Relaxed structures: UIn3

In UIn3, every In atom was replaced by Al or Pb. Each began in the structure of UIn3, and the atoms and the lattice relaxed within its symmetry.

UIn3 (Pm-3m), spin-polarized, relaxed in PBEsol:
{"group": "Pm-3m", "cell": {"a": 4.558}, "sites": [["In", "3c", 0, 0.5, 0.5], ["U", "1a", 0, 0, 0]]}

UIn3 (Pm-3m), spin-polarized, relaxed in r2SCAN:
{"group": "Pm-3m", "cell": {"a": 4.63}, "sites": [["In", "3c", 0, 0.5, 0.5], ["U", "1a", 0, 0, 0]]}
